Relaxed structures: Hf4TaC5

In Hf4TaC5, every Hf atom was replaced by Al, V, Zr or Nb. Each began in the structure of Hf4TaC5, and the atoms and the lattice relaxed within its symmetry.

Hf4TaC5 (I4/m), relaxed in PBEsol:
{"group": "I4/m", "cell": {"a": 7.223, "c": 4.568}, "sites": [["C", "2b", 0, 0, 0.5], ["C", "8h", 0.0986, 0.7049, 0], ["Hf", "8h", 0.0992, 0.7002, 0.5], ["Ta", "2a", 0, 0, 0]]}

Hf4TaC5 (I4/m), relaxed in r2SCAN+SOC:
{"group": "I4/m", "cell": {"a": 7.267, "c": 4.595}, "sites": [["C", "2b", 0, 0, 0.5], ["C", "8h", 0.0985, 0.7051, 0], ["Hf", "8h", 0.0994, 0.7002, 0.5], ["Ta", "2a", 0, 0, 0]]}

Al4TaC5 (I4/m), relaxed in r2SCAN:
{"group": "I4/m", "cell": {"a": 6.786, "c": 4.34}, "sites": [["Al", "8h", 0.0986, 0.6965, 0.5], ["C", "2b", 0, 0, 0.5], ["C", "8h", 0.1006, 0.6981, 0], ["Ta", "2a", 0, 0, 0]]}

Al4TaC5 (I4/m), relaxed in PBEsol:
{"group": "I4/m", "cell": {"a": 6.774, "c": 4.333}, "sites": [["Al", "8h", 0.0987, 0.697, 0.5], ["C", "2b", 0, 0, 0.5], ["C", "8h", 0.1007, 0.6981, 0], ["Ta", "2a", 0, 0, 0]]}

Al4TaC5 (I4/m), relaxed in r2SCAN+SOC:
{"group": "I4/m", "cell": {"a": 6.786, "c": 4.337}, "sites": [["Al", "8h", 0.0987, 0.6965, 0.5], ["C", "2b", 0, 0, 0.5], ["C", "8h", 0.1005, 0.6983, 0], ["Ta", "2a", 0, 0, 0]]}

V4TaC5 (I4/m), relaxed in PBEsol:
{"group": "I4/m", "cell": {"a": 6.632, "c": 4.206}, "sites": [["C", "2b", 0, 0, 0.5], ["C", "8h", 0.101, 0.6926, 0], ["Ta", "2a", 0, 0, 0], ["V", "8h", 0.0975, 0.698, 0.5]]}

V4TaC5 (I4/m), relaxed in r2SCAN+SOC:
{"group": "I4/m", "cell": {"a": 6.676, "c": 4.232}, "sites": [["C", "2b", 0, 0, 0.5], ["C", "8h", 0.1003, 0.6932, 0], ["Ta", "2a", 0, 0, 0], ["V", "8h", 0.0952, 0.6975, 0.5]]}

Zr4TaC5 (I4/m), relaxed in PBEsol:
{"group": "I4/m", "cell": {"a": 7.3, "c": 4.617}, "sites": [["C", "2b", 0, 0, 0.5], ["C", "8h", 0.0977, 0.7072, 0], ["Ta", "2a", 0, 0, 0], ["Zr", "8h", 0.0992, 0.7004, 0.5]]}

Zr4TaC5 (I4/m), relaxed in r2SCAN+SOC:
{"group": "I4/m", "cell": {"a": 7.358, "c": 4.655}, "sites": [["C", "2b", 0, 0, 0.5], ["C", "8h", 0.0975, 0.7079, 0], ["Ta", "2a", 0, 0, 0], ["Zr", "8h", 0.0994, 0.7004, 0.5]]}

Nb4TaC5 (I4/m), relaxed in PBEsol:
{"group": "I4/m", "cell": {"a": 7.034, "c": 4.447}, "sites": [["C", "2b", 0, 0, 0.5], ["C", "8h", 0.0992, 0.7017, 0], ["Nb", "8h", 0.0991, 0.6999, 0.5], ["Ta", "2a", 0, 0, 0]]}

Nb4TaC5 (I4/m), relaxed in r2SCAN+SOC:
{"group": "I4/m", "cell": {"a": 7.081, "c": 4.477}, "sites": [["C", "2b", 0, 0, 0.5], ["C", "8h", 0.0989, 0.7023, 0], ["Nb", "8h", 0.0989, 0.7, 0.5], ["Ta", "2a", 0, 0, 0]]}

Nb4TaC5 (I4/m), held on the lattice of Hf4TaC5, relaxed in r2SCAN:
{"group": "I4/m", "cell": {"a": 7.272, "c": 4.598}, "sites": [["C", "2b", 0, 0, 0.5], ["C", "8h", 0.0985, 0.7028, 0], ["Nb", "8h", 0.0986, 0.7002, 0.5], ["Ta", "2a", 0, 0, 0]]}

Nb4TaC5 (I4/m), held on the lattice of Hf4TaC5, relaxed in PBEsol:
{"group": "I4/m", "cell": {"a": 7.223, "c": 4.568}, "sites": [["C", "2b", 0, 0, 0.5], ["C", "8h", 0.0989, 0.7022, 0], ["Nb", "8h", 0.0988, 0.6999, 0.5], ["Ta", "2a", 0, 0, 0]]}

Nb4TaC5 (I4/m), held on the lattice of Hf4TaC5, relaxed in r2SCAN+SOC:
{"group": "I4/m", "cell": {"a": 7.267, "c": 4.595}, "sites": [["C", "2b", 0, 0, 0.5], ["C", "8h", 0.0985, 0.7028, 0], ["Nb", "8h", 0.0985, 0.7002, 0.5], ["Ta", "2a", 0, 0, 0]]}
